Relaxed structures: Sr2P

In Sr2P, every Sr atom was replaced by Ca, Ba or La. Each began in the structure of Sr2P, and the atoms and the lattice relaxed within its symmetry.

Sr2P (I41/amd), relaxed in r2SCAN (our DFT code):
{"group": "I4_1/amd", "origin": 2, "cell": {"a": 6.05, "c": 13.474}, "sites": [["P", "4a", 0, 0.25, 0.875], ["Sr", "8e", 0, 0.25, 0.0985]]}

Sr2P (I41/amd), relaxed in PBEsol (our DFT code):
{"group": "I4_1/amd", "origin": 2, "cell": {"a": 5.987, "c": 13.107}, "sites": [["P", "4a", 0, 0.25, 0.875], ["Sr", "8e", 0, 0.25, 0.1022]]}

Sr2P (I41/amd), relaxed in GAM (VASP):
{"group": "I4_1/amd", "origin": 2, "cell": {"a": 6.069, "c": 13.34}, "sites": [["P", "4a", 0, 0.25, 0.875], ["Sr", "8e", 0, 0.25, 0.1007]]}

Sr2P (I41/amd), relaxed in r2SCAN+SOC (our DFT code):
{"group": "I4_1/amd", "origin": 2, "cell": {"a": 6.05, "c": 13.471}, "sites": [["P", "4a", 0, 0.25, 0.875], ["Sr", "8e", 0, 0.25, 0.0985]]}

Sr2P (I41/amd), relaxed in HSE06 (our DFT code):
{"group": "I4_1/amd", "origin": 2, "cell": {"a": 6.039, "c": 13.489}, "sites": [["P", "4a", 0, 0.25, 0.875], ["Sr", "8e", 0, 0.25, 0.098]]}

Ca2P (I41/amd), relaxed in r2SCAN (our DFT code):
{"group": "I4_1/amd", "origin": 2, "cell": {"a": 5.656, "c": 12.717}, "sites": [["Ca", "8e", 0, 0.25, 0.0981], ["P", "4a", 0, 0.25, 0.875]]}

Ca2P (I41/amd), relaxed in PBEsol (our DFT code):
{"group": "I4_1/amd", "origin": 2, "cell": {"a": 5.607, "c": 12.402}, "sites": [["Ca", "8e", 0, 0.25, 0.1016], ["P", "4a", 0, 0.25, 0.875]]}

Ca2P (I41/amd), relaxed in GAM (VASP):
{"group": "I4_1/amd", "origin": 2, "cell": {"a": 5.66, "c": 12.638}, "sites": [["Ca", "8e", 0, 0.25, 0.1507], ["P", "4b", 0, 0.25, 0.375]]}

Ca2P (I41/amd), relaxed in r2SCAN+SOC (our DFT code):
{"group": "I4_1/amd", "origin": 2, "cell": {"a": 5.656, "c": 12.714}, "sites": [["Ca", "8e", 0, 0.25, 0.0981], ["P", "4a", 0, 0.25, 0.875]]}

Ca2P (I41/amd), relaxed in HSE06 (our DFT code):
{"group": "I4_1/amd", "origin": 2, "cell": {"a": 5.657, "c": 12.759}, "sites": [["Ca", "8e", 0, 0.25, 0.0977], ["P", "4a", 0, 0.25, 0.875]]}

Ba2P (I41/amd), relaxed in PBEsol (our DFT code):
{"group": "I4_1/amd", "origin": 2, "cell": {"a": 6.38, "c": 13.554}, "sites": [["Ba", "8e", 0, 0.25, 0.1045], ["P", "4a", 0, 0.25, 0.875]]}

Ba2P (I41/amd), relaxed in GAM (VASP):
{"group": "I4_1/amd", "origin": 2, "cell": {"a": 6.515, "c": 13.962}, "sites": [["Ba", "8e", 0, 0.25, 0.1493], ["P", "4b", 0, 0.25, 0.375]]}

Ba2P (I41/amd), relaxed in r2SCAN+SOC (our DFT code):
{"group": "I4_1/amd", "origin": 2, "cell": {"a": 6.463, "c": 14.048}, "sites": [["Ba", "8e", 0, 0.25, 0.0997], ["P", "4a", 0, 0.25, 0.875]]}

Ba2P (I41/amd), relaxed in HSE06 (our DFT code):
{"group": "I4_1/amd", "origin": 2, "cell": {"a": 6.443, "c": 14.12}, "sites": [["Ba", "8e", 0, 0.25, 0.1519], ["P", "4b", 0, 0.25, 0.375]]}

La2P (I41/amd), relaxed in PBEsol (our DFT code):
{"group": "I4_1/amd", "origin": 2, "cell": {"a": 5.805, "c": 11.491}, "sites": [["La", "8e", 0, 0.25, 0.125], ["P", "4a", 0, 0.25, 0.875]]}

La2P (I41/amd), relaxed in GAM (VASP):
{"group": "I4_1/amd", "origin": 2, "cell": {"a": 5.925, "c": 11.854}, "sites": [["La", "8e", 0, 0.25, 0.1239], ["P", "4a", 0, 0.25, 0.875]]}

La2P (I41/amd), relaxed in r2SCAN+SOC (our DFT code):
{"group": "I4_1/amd", "origin": 2, "cell": {"a": 5.896, "c": 11.827}, "sites": [["La", "8e", 0, 0.25, 0.1217], ["P", "4a", 0, 0.25, 0.875]]}

La2P (I41/amd), relaxed in HSE06 (our DFT code):
{"group": "I4_1/amd", "origin": 2, "cell": {"a": 5.886, "c": 11.81}, "sites": [["La", "8e", 0, 0.25, 0.1209], ["P", "4a", 0, 0.25, 0.875]]}

Ba2P (I41/amd), held on the lattice of Sr2P, relaxed in r2SCAN (our DFT code):
{"group": "I4_1/amd", "origin": 2, "cell": {"a": 6.05, "c": 13.474}, "sites": [["Ba", "8e", 0, 0.25, 0.1073], ["P", "4a", 0, 0.25, 0.875]]}

Ba2P (I41/amd), held on the lattice of Sr2P, relaxed in PBEsol (our DFT code):
{"group": "I4_1/amd", "origin": 2, "cell": {"a": 5.987, "c": 13.104}, "sites": [["Ba", "8e", 0, 0.25, 0.1114], ["P", "4a", 0, 0.25, 0.875]]}

Ba2P (I41/amd), held on the lattice of Sr2P, relaxed in GAM (VASP):
{"group": "I4_1/amd", "origin": 2, "cell": {"a": 6.069, "c": 13.339}, "sites": [["Ba", "8e", 0, 0.25, 0.1091], ["P", "4a", 0, 0.25, 0.875]]}

Ba2P (I41/amd), held on the lattice of Sr2P, relaxed in r2SCAN+SOC (our DFT code):
{"group": "I4_1/amd", "origin": 2, "cell": {"a": 6.05, "c": 13.471}, "sites": [["Ba", "8e", 0, 0.25, 0.1073], ["P", "4a", 0, 0.25, 0.875]]}

Ba2P (I41/amd), held on the lattice of Sr2P, relaxed in HSE06 (our DFT code):
{"group": "I4_1/amd", "origin": 2, "cell": {"a": 6.039, "c": 13.489}, "sites": [["Ba", "8e", 0, 0.25, 0.1059], ["P", "4a", 0, 0.25, 0.875]]}
